Relaxed structures: WMoS2Te2

Shear strain was applied to WMoS2Te2 between [11-20] and [0001]. The strain is the decrease of the right angle between them, in hundredths of a radian. Indices refer to the conventional cell of the ordered crystal (P-6m2). Only the atoms relaxed in the strained cells.

WMoS2Te2 (P-6m2), +0.75% shear strain between [11-20] and [0001], relaxed in PBE+D3(BJ):
{"group": "C2", "cell": {"a": 3.308, "b": 5.73, "c": 12.986, "beta": 90.43}, "sites": [["Mo", "2b", 0, 0.3332, 0.5], ["S", "4c", 0.0032, 0.3335, 0.1174], ["Te", "4c", 0.0039, 0.6665, 0.6458], ["W", "2a", 0, 0.6668, 0]]}

WMoS2Te2 (P-6m2), +1.5% shear strain between [11-20] and [0001], relaxed in PBE+D3(BJ):
{"group": "C2", "cell": {"a": 3.308, "b": 5.73, "c": 12.987, "beta": 90.86}, "sites": [["Mo", "2b", 0, 0.3328, 0.5], ["S", "4c", 0.0063, 0.3339, 0.1174], ["Te", "4c", 0.0078, 0.6661, 0.6458], ["W", "2a", 0, 0.6672, 0]]}

WMoS2Te2 (P-6m2), +2.25% shear strain between [11-20] and [0001], relaxed in PBE+D3(BJ):
{"group": "C2", "cell": {"a": 3.308, "b": 5.73, "c": 12.987, "beta": 91.29}, "sites": [["Mo", "2b", 0, 0.3322, 0.5], ["S", "4c", 0.0095, 0.3345, 0.1174], ["Te", "4c", 0.0118, 0.6655, 0.6458], ["W", "2a", 0, 0.6678, 0]]}
